Relaxed structures: BP

Sheets with different numbers of (0001) layers were taken from layered BP, stacked as in the bulk. Each sheet stands free in vacuum, and its atoms and in-plane lattice relaxed.

A sheet of BP (P-6m2), 1 layer, relaxed in rev-vdW-DF2 (Quantum ESPRESSO):
2
Lattice="3.2123 0 0 -1.6061 2.7819 0 0 0 13.0005" pbc="T T F"
B 0 0 6.5
P 1.606 0.927 6.5

A sheet of BP (P-6m2), 1 layer, relaxed in LDA (GPAW):
2
Lattice="3.1809 0 0 -1.5905 2.7547 0 0 0 13.0005" pbc="T T F"
B 0 0 6.5
P 1.59 0.918 6.5

A sheet of BP (P-6m2), 2 layers, relaxed in rev-vdW-DF2 (Quantum ESPRESSO):
4
Lattice="3.2125 0 0 -1.6063 2.7821 0 0 0 16.5717" pbc="T T F"
B 0 0 6.464
P 1.606 0.927 6.479
B 1.606 0.927 10.094
P 0 1.855 10.107

A sheet of BP (P-6m2), 2 layers, relaxed in LDA (GPAW):
4
Lattice="3.1817 0 0 -1.5908 2.7554 0 0 0 16.5717" pbc="T T F"
B 0 0 6.503
P 1.591 0.918 6.523
B 1.591 0.918 10.052
P 0 1.837 10.066

A sheet of BP (P-6m2), 4 layers, relaxed in rev-vdW-DF2 (Quantum ESPRESSO):
8
Lattice="3.213 0 0 -1.6065 2.7825 0 0 0 23.7134" pbc="T T F"
B 0 0 6.449
P 1.606 0.928 6.465
B 1.606 0.928 10.062
P 0 1.855 10.064
P 1.606 0.928 13.65
B 0 0 13.651
B 1.606 0.928 17.25
P 0 1.855 17.263

A sheet of BP (P-6m2), 4 layers, relaxed in LDA (GPAW):
8
Lattice="3.1819 0 0 -1.5909 2.7556 0 0 0 23.7134" pbc="T T F"
B 0 0 6.538
P 1.591 0.919 6.558
B 1.591 0.919 10.09
P 0 1.837 10.091
B 0 0 13.621
P 1.591 0.919 13.62
B 1.591 0.919 17.163
P 0 1.837 17.173
